Relaxed structures: IrCu2Al4

In IrCu2Al4, every Ir atom was replaced by Rh, Ag or Pt. Each began in the structure of IrCu2Al4, and the atoms and the lattice relaxed within its symmetry.

IrCu2Al4 (Cmmm), relaxed in vdW-DF3-opt1 (Quantum ESPRESSO):
{"group": "Cmmm", "cell": {"a": 6.094, "b": 8.094, "c": 4.06}, "sites": [["Al", "4e", 0.25, 0.25, 0], ["Al", "4h", 0.2244, 0.5, 0.5], ["Cu", "4j", 0, 0.2391, 0.5], ["Ir", "2a", 0, 0, 0]]}

IrCu2Al4 (Cmmm), relaxed in r2SCAN+SOC (our DFT code):
{"group": "Cmmm", "cell": {"a": 6.083, "b": 8.09, "c": 4.073}, "sites": [["Al", "4e", 0.25, 0.25, 0], ["Al", "4h", 0.2258, 0.5, 0.5], ["Cu", "4j", 0, 0.2381, 0.5], ["Ir", "2a", 0, 0, 0]]}

IrCu2Al4 (Cmmm), relaxed in HSE12s+SOC (our DFT code):
{"group": "Cmmm", "cell": {"a": 6.075, "b": 8.076, "c": 4.116}, "sites": [["Al", "4e", 0.25, 0.25, 0], ["Al", "4h", 0.2266, 0.5, 0.5], ["Cu", "4j", 0, 0.2356, 0.5], ["Ir", "2a", 0, 0, 0]]}

RhCu2Al4 (Cmmm), relaxed in vdW-DF3-opt1 (Quantum ESPRESSO):
{"group": "Cmmm", "cell": {"a": 6.089, "b": 8.086, "c": 4.041}, "sites": [["Al", "4e", 0.25, 0.25, 0], ["Al", "4h", 0.224, 0.5, 0.5], ["Cu", "4j", 0, 0.2383, 0.5], ["Rh", "2a", 0, 0, 0]]}

RhCu2Al4 (Cmmm), relaxed in r2SCAN+SOC (our DFT code):
{"group": "Cmmm", "cell": {"a": 6.081, "b": 8.094, "c": 4.051}, "sites": [["Al", "4e", 0.25, 0.25, 0], ["Al", "4h", 0.225, 0.5, 0.5], ["Cu", "4j", 0, 0.2376, 0.5], ["Rh", "2a", 0, 0, 0]]}

RhCu2Al4 (Cmmm), relaxed in HSE12s+SOC (our DFT code):
{"group": "Cmmm", "cell": {"a": 6.078, "b": 8.077, "c": 4.094}, "sites": [["Al", "4e", 0.25, 0.25, 0], ["Al", "4h", 0.2261, 0.5, 0.5], ["Cu", "4j", 0, 0.2355, 0.5], ["Rh", "2a", 0, 0, 0]]}

AgCu2Al4 (Cmmm), relaxed in LDA (GPAW):
{"group": "Cmmm", "cell": {"a": 6.056, "b": 8.303, "c": 4.09}, "sites": [["Ag", "2a", 0, 0, 0], ["Al", "4e", 0.25, 0.25, 0], ["Al", "4h", 0.2181, 0.5, 0.5], ["Cu", "4j", 0, 0.2455, 0.5]]}

AgCu2Al4 (Cmmm), relaxed in r2SCAN+SOC (our DFT code):
{"group": "Cmmm", "cell": {"a": 6.115, "b": 8.378, "c": 4.142}, "sites": [["Ag", "2a", 0, 0, 0], ["Al", "4e", 0.25, 0.25, 0], ["Al", "4h", 0.2181, 0.5, 0.5], ["Cu", "4j", 0, 0.2461, 0.5]]}

AgCu2Al4 (Cmmm), relaxed in HSE06 (our DFT code):
{"group": "Cmmm", "cell": {"a": 6.113, "b": 8.489, "c": 4.172}, "sites": [["Ag", "2a", 0, 0, 0], ["Al", "4e", 0.25, 0.25, 0], ["Al", "4h", 0.2165, 0.5, 0.5], ["Cu", "4j", 0, 0.2445, 0.5]]}

PtCu2Al4 (Cmmm), relaxed in r2SCAN+SOC (our DFT code):
{"group": "Cmmm", "cell": {"a": 6.071, "b": 8.172, "c": 4.1}, "sites": [["Al", "4e", 0.25, 0.25, 0], ["Al", "4h", 0.2231, 0.5, 0.5], ["Cu", "4j", 0, 0.2431, 0.5], ["Pt", "2a", 0, 0, 0]]}

PtCu2Al4 (Cmmm), relaxed in HSE06 (our DFT code):
{"group": "Cmmm", "cell": {"a": 6.08, "b": 8.186, "c": 4.125}, "sites": [["Al", "4e", 0.25, 0.25, 0], ["Al", "4h", 0.2215, 0.5, 0.5], ["Cu", "4j", 0, 0.2403, 0.5], ["Pt", "2a", 0, 0, 0]]}
